Relaxed structures: PdTe

Biaxial strain was applied to PdTe in the (10-10) plane. Positive strain is tensile. The atoms and the rest of the lattice relaxed, so that the only stress is the imposed one.

PdTe (P63/mmc), relaxed in LDA (VASP):
{"group": "P6_3/mmc", "cell": {"a": 4.138, "c": 5.567}, "sites": [["Pd", "2a", 0, 0, 0], ["Te", "2c", "1/3", "2/3", 0.25]]}

PdTe (P63/mmc), relaxed in rMS-RPBEl (VASP):
{"group": "P6_3/mmc", "cell": {"a": 4.171, "c": 5.642}, "sites": [["Pd", "2a", 0, 0, 0], ["Te", "2c", "1/3", "2/3", 0.25]]}

PdTe (P63/mmc), -2.4% biaxial strain in the (10-10) plane, relaxed in r2SCAN (our DFT code):
{"group": "Cmcm", "cell": {"a": 4.083, "b": 7.487, "c": 5.598}, "sites": [["Pd", "4a", 0, 0, 0], ["Te", "4c", 0, 0.3325, 0.75]]}

PdTe (P63/mmc), -2.4% biaxial strain in the (10-10) plane, relaxed in PBEsol (our DFT code):
{"group": "Cmcm", "cell": {"a": 4.06, "b": 7.433, "c": 5.477}, "sites": [["Pd", "4a", 0, 0, 0], ["Te", "4c", 0, 0.3308, 0.75]]}

PdTe (P63/mmc), -2.4% biaxial strain in the (10-10) plane, relaxed in LDA (VASP):
{"group": "Cmcm", "cell": {"a": 4.038, "b": 7.397, "c": 5.434}, "sites": [["Pd", "4a", 0, 0, 0], ["Te", "4c", 0, 0.3307, 0.75]]}

PdTe (P63/mmc), -2.4% biaxial strain in the (10-10) plane, relaxed in HSE06 (our DFT code):
{"group": "Cmcm", "cell": {"a": 4.062, "b": 7.458, "c": 5.551}, "sites": [["Pd", "4a", 0, 0, 0], ["Te", "4c", 0, 0.333, 0.75]]}

PdTe (P63/mmc), -1.2% biaxial strain in the (10-10) plane, relaxed in r2SCAN (our DFT code):
{"group": "Cmcm", "cell": {"a": 4.134, "b": 7.365, "c": 5.667}, "sites": [["Pd", "4a", 0, 0, 0], ["Te", "4c", 0, 0.3329, 0.75]]}

PdTe (P63/mmc), -1.2% biaxial strain in the (10-10) plane, relaxed in PBEsol (our DFT code):
{"group": "Cmcm", "cell": {"a": 4.11, "b": 7.317, "c": 5.544}, "sites": [["Pd", "4a", 0, 0, 0], ["Te", "4c", 0, 0.3319, 0.75]]}

PdTe (P63/mmc), -1.2% biaxial strain in the (10-10) plane, relaxed in LDA (VASP):
{"group": "Cmcm", "cell": {"a": 4.088, "b": 7.28, "c": 5.501}, "sites": [["Pd", "4a", 0, 0, 0], ["Te", "4c", 0, 0.332, 0.75]]}

PdTe (P63/mmc), -1.2% biaxial strain in the (10-10) plane, relaxed in HSE06 (our DFT code):
{"group": "Cmcm", "cell": {"a": 4.112, "b": 7.334, "c": 5.619}, "sites": [["Pd", "4a", 0, 0, 0], ["Te", "4c", 0, 0.3335, 0.75]]}

PdTe (P63/mmc), +1.2% biaxial strain in the (10-10) plane, relaxed in r2SCAN (our DFT code):
{"group": "Cmcm", "cell": {"a": 4.234, "b": 7.133, "c": 5.805}, "sites": [["Pd", "4a", 0, 0, 0], ["Te", "4c", 0, 0.3341, 0.75]]}

PdTe (P63/mmc), +1.2% biaxial strain in the (10-10) plane, relaxed in PBEsol (our DFT code):
{"group": "Cmcm", "cell": {"a": 4.209, "b": 7.093, "c": 5.679}, "sites": [["Pd", "4a", 0, 0, 0], ["Te", "4c", 0, 0.3349, 0.75]]}

PdTe (P63/mmc), +1.2% biaxial strain in the (10-10) plane, relaxed in LDA (VASP):
{"group": "Cmcm", "cell": {"a": 4.187, "b": 7.055, "c": 5.634}, "sites": [["Pd", "4a", 0, 0, 0], ["Te", "4c", 0, 0.335, 0.75]]}

PdTe (P63/mmc), +1.2% biaxial strain in the (10-10) plane, relaxed in HSE06 (our DFT code):
{"group": "Cmcm", "cell": {"a": 4.212, "b": 7.088, "c": 5.755}, "sites": [["Pd", "4a", 0, 0, 0], ["Te", "4c", 0, 0.3333, 0.75]]}

PdTe (P63/mmc), +2.4% biaxial strain in the (10-10) plane, relaxed in r2SCAN (our DFT code):
{"group": "Cmcm", "cell": {"a": 4.284, "b": 7.023, "c": 5.874}, "sites": [["Pd", "4a", 0, 0, 0], ["Te", "4c", 0, 0.3353, 0.75]]}

PdTe (P63/mmc), +2.4% biaxial strain in the (10-10) plane, relaxed in PBEsol (our DFT code):
{"group": "Cmcm", "cell": {"a": 4.259, "b": 6.982, "c": 5.746}, "sites": [["Pd", "4a", 0, 0, 0], ["Te", "4c", 0, 0.3367, 0.75]]}

PdTe (P63/mmc), +2.4% biaxial strain in the (10-10) plane, relaxed in LDA (VASP):
{"group": "Cmcm", "cell": {"a": 4.237, "b": 6.944, "c": 5.701}, "sites": [["Pd", "4a", 0, 0, 0], ["Te", "4c", 0, 0.3368, 0.75]]}

PdTe (P63/mmc), +2.4% biaxial strain in the (10-10) plane, relaxed in r2SCAN+D3(BJ)-ATM (our DFT code):
{"group": "Cmcm", "cell": {"a": 4.268, "b": 6.994, "c": 5.845}, "sites": [["Pd", "4a", 0, 0, 0], ["Te", "4c", 0, 0.3358, 0.75]]}

PdTe (P63/mmc), +2.4% biaxial strain in the (10-10) plane, relaxed in rMS-RPBEl (VASP):
{"group": "Cmcm", "cell": {"a": 4.272, "b": 7.006, "c": 5.778}, "sites": [["Pd", "4a", 0, 0, 0], ["Te", "4c", 0, 0.3364, 0.75]]}

PdTe (P63/mmc), +2.4% biaxial strain in the (10-10) plane, relaxed in HSE06 (our DFT code):
{"group": "Cmcm", "cell": {"a": 4.262, "b": 6.975, "c": 5.824}, "sites": [["Pd", "4a", 0, 0, 0], ["Te", "4c", 0, 0.3346, 0.75]]}

PdTe (P63/mmc), +2.4% biaxial strain in the (10-10) plane, other dimensions held, relaxed in r2SCAN (our DFT code):
{"group": "Cmcm", "cell": {"a": 4.284, "b": 7.247, "c": 5.874}, "sites": [["Pd", "4a", 0, 0, 0], ["Te", "4c", 0, 0.333, 0.75]]}

PdTe (P63/mmc), +2.4% biaxial strain in the (10-10) plane, other dimensions held, relaxed in PBEsol (our DFT code):
{"group": "Cmcm", "cell": {"a": 4.259, "b": 7.205, "c": 5.746}, "sites": [["Pd", "4a", 0, 0, 0], ["Te", "4c", 0, 0.3339, 0.75]]}

PdTe (P63/mmc), +2.4% biaxial strain in the (10-10) plane, other dimensions held, relaxed in LDA (VASP):
{"group": "Cmcm", "cell": {"a": 4.237, "b": 7.166, "c": 5.701}, "sites": [["Pd", "4a", 0, 0, 0], ["Te", "4c", 0, 0.334, 0.75]]}

PdTe (P63/mmc), +2.4% biaxial strain in the (10-10) plane, other dimensions held, relaxed in HSE06 (our DFT code):
{"group": "Cmcm", "cell": {"a": 4.262, "b": 7.209, "c": 5.824}, "sites": [["Pd", "4a", 0, 0, 0], ["Te", "4c", 0, 0.3315, 0.75]]}
